Crystal record: CdSn2O2Br2 (C2/m)

The starting structure is a calculated one, made by putting other elements into a structure from the Materials Project or the Crystallography Open Database and relaxing it with the learned potential PET-OMat.

We optimised the atoms and lattice with plane-wave r2SCAN+rVV10 in VASP, keeping the symmetry. We then ran the hybrid HSE06 (VASP) and MS2 (VASP) on the result. For comparison we relaxed it with rev-vdW-DF2 (VASP).

Computing times, on virtual CPUs of a shared Intel Xeon server
Method | k-points | One run
r2SCAN+rVV10 (VASP) | 7×7×7 | 4.3 min on 8 CPUs
rev-vdW-DF2 (VASP) | 7×7×7 | 2.7 min on 4 CPUs
MS2 (VASP) | 7×7×7 | 4.9 min on 2 CPUs
HSE06 (VASP) | 4×4×4 | 6.2 min on 16 CPUs
DD-r2SCANH (VASP) | 4×4×4 | 9.5 min on 16 CPUs
One run is the wall time to compute the 7-atom cell from scratch, at fixed geometry with those k-points, plus any analysis of its bands, orbitals and charges, which differs between methods. One run of DD-r2SCANH (VASP) leaves out the run for its permittivity.

The formation energy's elemental references include the Br2 molecule.

The crystal is monoclinic (C2/m). Its primitive cell in fractional coordinates:
a, b, c = 3.735, 6.571, 7.098 Å; α, β, γ = 74.45°, 105.25°, 106.51°
O 0.7985 0.658 0.9391
O 0.2015 0.342 0.0609
Br 0.5821 0.866 0.2981
Br 0.4179 0.134 0.7019
Cd 0 0 0
Sn 0.8186 0.4201 0.2172
Sn 0.1814 0.5799 0.7828

Cd has 4 Br at 2.77 and 2 O at 2.28 Å; Sn has 3 O at 2.16 to 2.26 Å.

Property | Method and value
Band gap (eV) | r2SCAN+rVV10 gives 2.26, HSE06 gives 2.75, rev-vdW-DF2 gives 1.89, MS2 gives 1.96
Formation energy (eV/atom) | r2SCAN+rVV10 gives −1.320, rev-vdW-DF2 gives −1.281
Volume per atom (Å³) | r2SCAN+rVV10 gives 22.51, rev-vdW-DF2 gives 22.74
Harmonic-mean electron mass (m_e) | r2SCAN+rVV10 gives 0.446, rev-vdW-DF2 gives 0.479
Harmonic-mean hole mass (m_e) | r2SCAN+rVV10 gives 1.06

In r2SCAN+rVV10 the gap is indirect; the valence edge is mainly O p and Sn s; the conduction edge is mainly Sn p. Local-orbital LDA in the program SIESTA disagrees on the volume per atom, giving 20.69 Å³.